Relaxed structures: ZnB2C8N8

Sheets with different numbers of (0001) layers were taken from layered ZnB2C8N8, stacked as in the bulk. Each sheet stands free in vacuum, and its atoms and in-plane lattice relaxed.

ZnB2C8N8 (P-3m1), relaxed in HSE06+D3 (VASP):
{"group": "P-3m1", "cell": {"a": 7.496, "c": 5.978}, "sites": [["B", "2d", "1/3", "2/3", 0.3575], ["C", "2d", "1/3", "2/3", 0.6211], ["C", "6i", 0.2188, 0.4377, 0.2672], ["N", "2d", "1/3", "2/3", 0.8139], ["N", "6i", 0.1358, 0.2716, 0.2011], ["Zn", "1a", 0, 0, 0]]}

A sheet of ZnB2C8N8 (P-3m1), 1 layer, relaxed in HSE06+D3 (VASP):
19
Lattice="7.4357 0 0 -3.7179 6.4395 0 0 0 22.7923" pbc="T T F"
N 3.718 2.147 6.419
C 3.718 2.147 7.572
B 3.718 2.147 9.136
C 2.44 1.409 9.723
C 4.995 1.409 9.723
C 3.718 3.622 9.723
N 1.534 0.886 10.199
N 5.901 0.886 10.199
N 3.718 4.668 10.199
Zn 0 0 11.396
N 0 1.772 12.593
N -2.184 5.554 12.593
N 2.184 5.554 12.593
C 0 2.818 13.069
C -1.278 5.031 13.069
C 1.278 5.031 13.069
B 0 4.293 13.656
C 0 4.293 15.22
N 0 4.293 16.373

A sheet of ZnB2C8N8 (P-3m1), 1 layer, relaxed in rev-vdW-DF2 (VASP):
19
Lattice="7.4674 0 0 -3.7337 6.4669 0 0 0 22.7923" pbc="T T F"
N 3.734 2.156 6.417
C 3.734 2.156 7.58
B 3.734 2.156 9.149
C 2.451 1.415 9.734
C 5.016 1.415 9.734
C 3.734 3.637 9.734
N 1.533 0.885 10.202
N 5.935 0.885 10.202
N 3.734 4.697 10.202
Zn 0 0 11.396
N 0 1.77 12.591
N -2.201 5.582 12.591
N 2.201 5.582 12.591
C 0 2.83 13.058
C -1.283 5.052 13.058
C 1.283 5.052 13.058
B 0 4.311 13.643
C 0 4.311 15.212
N 0 4.311 16.375

A sheet of ZnB2C8N8 (P-3m1), 1 layer, relaxed in r2SCAN+D3(BJ) (VASP):
19
Lattice="7.4161 0 0 -3.708 6.4225 0 0 0 22.7923" pbc="T T F"
N 3.708 2.141 6.418
C 3.708 2.141 7.576
B 3.708 2.141 9.141
C 2.43 1.403 9.73
C 4.986 1.403 9.73
C 3.708 3.617 9.73
N 1.519 0.877 10.204
N 5.897 0.877 10.204
N 3.708 4.669 10.204
Zn 0 0 11.396
N 0 1.754 12.588
N -2.189 5.546 12.588
N 2.189 5.546 12.588
C 0 2.806 13.062
C -1.278 5.02 13.062
C 1.278 5.02 13.062
B 0 4.282 13.651
C 0 4.282 15.216
N 0 4.282 16.374

A sheet of ZnB2C8N8 (P-3m1), 2 layers, relaxed in HSE06+D3 (VASP):
38
Lattice="7.4635 0 0 -3.7317 6.4635 0 0 0 28.6937" pbc="T T F"
N 3.732 2.155 6.331
C 3.732 2.155 7.484
B 3.732 2.155 9.05
C 2.451 1.415 9.625
C 5.012 1.415 9.625
C 3.732 3.633 9.625
N 1.534 0.886 10.069
N 5.929 0.886 10.069
N 3.732 4.692 10.069
Zn 0 0 11.201
N 0 1.765 12.467
N 3.732 2.155 12.504
N -2.203 5.581 12.467
N 2.203 5.581 12.467
C 0 2.827 12.905
C -1.283 5.05 12.905
C 1.283 5.05 12.905
B 0 4.309 13.463
C 3.732 2.155 13.657
C 0 4.309 15.037
B 3.732 2.155 15.231
C 2.448 1.414 15.789
C 5.015 1.414 15.789
C 3.732 3.636 15.789
N 1.529 0.883 16.227
N 5.935 0.883 16.227
N 0 4.309 16.19
N 3.732 4.698 16.227
Zn 0 0 17.493
N 0 1.771 18.625
N -2.198 5.578 18.625
N 2.198 5.578 18.625
C 0 2.831 19.069
C -1.28 5.048 19.069
C 1.28 5.048 19.069
B 0 4.309 19.644
C 0 4.309 21.209
N 0 4.309 22.363

A sheet of ZnB2C8N8 (P-3m1), 2 layers, relaxed in rev-vdW-DF2 (VASP):
38
Lattice="7.491 0 0 -3.7455 6.4874 0 0 0 28.6937" pbc="T T F"
N 3.746 2.162 6.395
C 3.746 2.162 7.558
B 3.746 2.162 9.128
C 2.461 1.421 9.702
C 5.03 1.421 9.702
C 3.746 3.646 9.702
N 1.531 0.884 10.136
N 5.96 0.884 10.136
N 3.746 4.719 10.136
Zn 0 0 11.256
N 3.746 2.162 12.43
N 0 1.759 12.537
N -2.222 5.608 12.537
N 2.222 5.608 12.537
C 0 2.836 12.967
C -1.29 5.07 12.967
C 1.29 5.07 12.967
B 0 4.325 13.52
C 3.746 2.162 13.593
C 0 4.325 15.1
B 3.746 2.162 15.173
C 2.456 1.418 15.727
C 5.035 1.418 15.727
C 3.746 3.652 15.727
N 1.524 0.88 16.157
N 5.967 0.88 16.157
N 3.746 4.728 16.157
N 0 4.325 16.264
Zn 0 0 17.438
N 0 1.768 18.557
N -2.214 5.603 18.557
N 2.214 5.603 18.557
C 0 2.842 18.992
C -1.284 5.066 18.992
C 1.284 5.066 18.992
B 0 4.325 19.565
C 0 4.325 21.136
N 0 4.325 22.299

A sheet of ZnB2C8N8 (P-3m1), 2 layers, relaxed in r2SCAN+D3(BJ) (VASP):
38
Lattice="7.4414 0 0 -3.7207 6.4444 0 0 0 28.6937" pbc="T T F"
N 3.721 2.148 6.402
C 3.721 2.148 7.56
B 3.721 2.148 9.126
C 2.44 1.409 9.703
C 5.001 1.409 9.703
C 3.721 3.626 9.703
N 1.518 0.876 10.144
N 5.923 0.876 10.144
N 3.721 4.692 10.144
Zn 0 0 11.269
N 3.721 2.148 12.432
N 0 1.744 12.537
N -2.21 5.572 12.537
N 2.21 5.572 12.537
C 0 2.813 12.972
C -1.285 5.038 12.972
C 1.285 5.038 12.972
B 0 4.296 13.528
C 3.721 2.148 13.59
C 0 4.296 15.104
B 3.721 2.148 15.166
C 2.436 1.406 15.722
C 5.006 1.406 15.722
C 3.721 3.632 15.722
N 1.51 0.872 16.157
N 5.931 0.872 16.157
N 3.721 4.7 16.157
N 0 4.296 16.261
Zn 0 0 17.425
N 0 1.753 18.549
N -2.203 5.568 18.549
N 2.203 5.568 18.549
C 0 2.818 18.991
C -1.28 5.035 18.991
C 1.28 5.035 18.991
B 0 4.296 19.567
C 0 4.296 21.134
N 0 4.296 22.292
